PbBi2RuO6 (Pmm2)

This crystal was derived from PbBi2TiO6 (Pmm2; itself made from BiFeO3 by substitution) by replacing Ti by Ru.

Structure relaxed by r2SCAN in our DFT code. Relaxed separately: the machine-learned potential SevenNet-0.

Computing times, on virtual CPUs of a shared Intel Xeon (Granite Rapids) server
Method | k-points | One run
r2SCAN (our DFT code) | 9×4×6 | 3.7 min on 1 CPU
r2SCAN (VASP) | 9×4×6 | not given
TPSS (VASP) | 9×4×6 | not given
SevenNet-0 | n/a | under 1 s on 1 CPU
One run is the wall time to compute the 10-atom cell from scratch, at fixed geometry with those k-points, plus any analysis of its bands, orbitals and charges, which differs between methods.

A machine-learned potential finds that this structure, once disturbed, distorts and gains at least 42 meV per atom. The density of states is a broadened average over interpolated bands, and can be 20% or more from the value at the Fermi level itself.

Property | Method and value
Formation energy (eV/atom) | r2SCAN gives −0.962, SevenNet-0 gives −0.971
Volume per atom (Å³) | r2SCAN gives 16.44, SevenNet-0 gives 16.57
Density of states at E_F (states/eV per atom) | r2SCAN gives 0.18

It has no band gap in r2SCAN, and the states at the Fermi level are mainly Ru d and O p.

At 0 K, SevenNet-0 finds it unstable, with imaginary vibration at the zone centre (down to 209i cm⁻¹).

Orthorhombic, Pmm2 (No. 25), with a = 3.980 Å, b = 7.343 Å, c = 5.625 Å
O 1a (0, 0, 0.233), 2g (0, 0.219, 0.720), 1c (1/2, 0, 0.652), 1b (0, 1/2, 0.038), 1d (1/2, 1/2, 0.687)
Ru 1a (0, 0, 0.552)
Pb 1b (0, 1/2, 0.457)
Bi 2h (1/2, 0.267, 0.928)